Relaxed structures: Ni4SiGe3

In Ni4SiGe3, every Ni atom was replaced by Co, Pd, Ir or Pt. Each began in the structure of Ni4SiGe3, and the atoms and the lattice relaxed within its symmetry.

Pt4SiGe3 (I4mm), held on the lattice of Ni4SiGe3, relaxed in PBE (VASP):
{"group": "I4mm", "cell": {"a": 4.645, "c": 9.641}, "sites": [["Ge", "2a", 0, 0, 0.4213], ["Ge", "4b", 0, 0.5, 0.0789], ["Pt", "2a", 0, 0, 0.1636], ["Pt", "2a", 0, 0, 0.6731], ["Pt", "4b", 0, 0.5, 0.3328], ["Si", "2a", 0, 0, 0.9187]]}
